Relaxed structures: Sr2ScBiO6

In Sr2ScBiO6, every Bi atom was replaced by Nb, Sb or Ta. Each began in the structure of Sr2ScBiO6, and the atoms and the lattice relaxed within its symmetry.

Sr2ScBiO6 (R-3), relaxed in r2SCAN+D3(BJ)-ATM:
{"group": "R-3", "cell": {"a": 5.82, "c": 14.047}, "sites": [["Bi", "3a", 0, 0, 0], ["O", "18f", 0.0011, 0.568, 0.7505], ["Sc", "3b", 0, 0, 0.5], ["Sr", "6c", 0, 0, 0.2497]]}

Sr2ScBiO6 (R-3), relaxed in LC-ωPBE:
{"group": "R-3", "cell": {"a": 5.788, "c": 14.027}, "sites": [["Bi", "3a", 0, 0, 0], ["O", "18f", 0.0038, 0.5635, 0.7498], ["Sc", "3b", 0, 0, 0.5], ["Sr", "6c", 0, 0, 0.2494]]}

Sr2ScNbO6 (R-3), relaxed in r2SCAN:
{"group": "R-3", "cell": {"a": 5.719, "c": 13.888}, "sites": [["Nb", "3a", 0, 0, 0], ["O", "18f", 0.0096, 0.559, 0.7483], ["Sc", "3b", 0, 0, 0.5], ["Sr", "6c", 0, 0, 0.2497]]}

Sr2ScNbO6 (R-3), relaxed in PBEsol:
{"group": "R-3", "cell": {"a": 5.693, "c": 13.806}, "sites": [["Nb", "3a", 0, 0, 0], ["O", "18f", 0.0093, 0.5623, 0.7485], ["Sc", "3b", 0, 0, 0.5], ["Sr", "6c", 0, 0, 0.2496]]}

Sr2ScNbO6 (R-3), relaxed in r2SCAN+D3(BJ)-ATM:
{"group": "R-3", "cell": {"a": 5.708, "c": 13.851}, "sites": [["Nb", "3a", 0, 0, 0], ["O", "18f", 0.0095, 0.5595, 0.7484], ["Sc", "3b", 0, 0, 0.5], ["Sr", "6c", 0, 0, 0.2497]]}

Sr2ScNbO6 (R-3), relaxed in LC-ωPBE:
{"group": "R-3", "cell": {"a": 5.696, "c": 13.852}, "sites": [["Nb", "3a", 0, 0, 0], ["O", "18f", 0.0105, 0.5558, 0.748], ["Sc", "3b", 0, 0, 0.5], ["Sr", "6c", 0, 0, 0.2497]]}

Sr2ScSbO6 (R-3), relaxed in PBEsol:
{"group": "R-3", "cell": {"a": 5.695, "c": 13.806}, "sites": [["O", "18f", 0.0087, 0.5593, 0.7488], ["Sb", "3a", 0, 0, 0], ["Sc", "3b", 0, 0, 0.5], ["Sr", "6c", 0, 0, 0.2493]]}

Sr2ScSbO6 (R-3), relaxed in r2SCAN+D3(BJ)-ATM:
{"group": "R-3", "cell": {"a": 5.695, "c": 13.826}, "sites": [["O", "18f", 0.0097, 0.5552, 0.7483], ["Sb", "3a", 0, 0, 0], ["Sc", "3b", 0, 0, 0.5], ["Sr", "6c", 0, 0, 0.2495]]}

Sr2ScSbO6 (R-3), relaxed in HSE06:
{"group": "R-3", "cell": {"a": 5.696, "c": 13.848}, "sites": [["O", "18f", 0.0103, 0.5558, 0.7482], ["Sb", "3a", 0, 0, 0], ["Sc", "3b", 0, 0, 0.5], ["Sr", "6c", 0, 0, 0.2494]]}

Sr2ScSbO6 (R-3), relaxed in LC-ωPBE:
{"group": "R-3", "cell": {"a": 5.682, "c": 13.822}, "sites": [["O", "18f", 0.0107, 0.5515, 0.748], ["Sb", "3a", 0, 0, 0], ["Sc", "3b", 0, 0, 0.5], ["Sr", "6c", 0, 0, 0.2495]]}

Sr2ScTaO6 (R-3), relaxed in r2SCAN:
{"group": "R-3", "cell": {"a": 5.718, "c": 13.893}, "sites": [["O", "18f", 0.0098, 0.5584, 0.7483], ["Sc", "3b", 0, 0, 0.5], ["Sr", "6c", 0, 0, 0.2496], ["Ta", "3a", 0, 0, 0]]}

Sr2ScTaO6 (R-3), relaxed in r2SCAN+D3(BJ)-ATM:
{"group": "R-3", "cell": {"a": 5.707, "c": 13.857}, "sites": [["O", "18f", 0.0097, 0.559, 0.7483], ["Sc", "3b", 0, 0, 0.5], ["Sr", "6c", 0, 0, 0.2497], ["Ta", "3a", 0, 0, 0]]}

Sr2ScTaO6 (R-3), relaxed in HSE06:
{"group": "R-3", "cell": {"a": 5.709, "c": 13.891}, "sites": [["O", "18f", 0.01, 0.5587, 0.7482], ["Sc", "3b", 0, 0, 0.5], ["Sr", "6c", 0, 0, 0.2496], ["Ta", "3a", 0, 0, 0]]}

Sr2ScTaO6 (R-3), relaxed in LC-ωPBE:
{"group": "R-3", "cell": {"a": 5.703, "c": 13.872}, "sites": [["O", "18f", 0.0102, 0.5562, 0.7481], ["Sc", "3b", 0, 0, 0.5], ["Sr", "6c", 0, 0, 0.2497], ["Ta", "3a", 0, 0, 0]]}

Sr2ScNbO6 (R-3), held on the lattice of Sr2ScBiO6, relaxed in r2SCAN:
{"group": "R-3", "cell": {"a": 5.833, "c": 14.089}, "sites": [["Nb", "3a", 0, 0, 0], ["O", "18f", 0.0114, 0.5562, 0.7481], ["Sc", "3b", 0, 0, 0.5], ["Sr", "6c", 0, 0, 0.2491]]}

Sr2ScNbO6 (R-3), held on the lattice of Sr2ScBiO6, relaxed in PBEsol:
{"group": "R-3", "cell": {"a": 5.817, "c": 14.027}, "sites": [["Nb", "3a", 0, 0, 0], ["O", "18f", 0.0114, 0.5593, 0.7483], ["Sc", "3b", 0, 0, 0.5], ["Sr", "6c", 0, 0, 0.2488]]}

Sr2ScNbO6 (R-3), held on the lattice of Sr2ScBiO6, relaxed in r2SCAN+D3(BJ)-ATM:
{"group": "R-3", "cell": {"a": 5.82, "c": 14.047}, "sites": [["Nb", "3a", 0, 0, 0], ["O", "18f", 0.0112, 0.5567, 0.7482], ["Sc", "3b", 0, 0, 0.5], ["Sr", "6c", 0, 0, 0.2492]]}

Sr2ScNbO6 (R-3), held on the lattice of Sr2ScBiO6, relaxed in HSE06:
{"group": "R-3", "cell": {"a": 5.812, "c": 14.074}, "sites": [["Nb", "3a", 0, 0, 0], ["O", "18f", 0.0121, 0.5554, 0.7479], ["Sc", "3b", 0, 0, 0.5], ["Sr", "6c", 0, 0, 0.2491]]}

Sr2ScNbO6 (R-3), held on the lattice of Sr2ScBiO6, relaxed in LC-ωPBE:
{"group": "R-3", "cell": {"a": 5.788, "c": 14.027}, "sites": [["Nb", "3a", 0, 0, 0], ["O", "18f", 0.0121, 0.5527, 0.7477], ["Sc", "3b", 0, 0, 0.5], ["Sr", "6c", 0, 0, 0.2494]]}
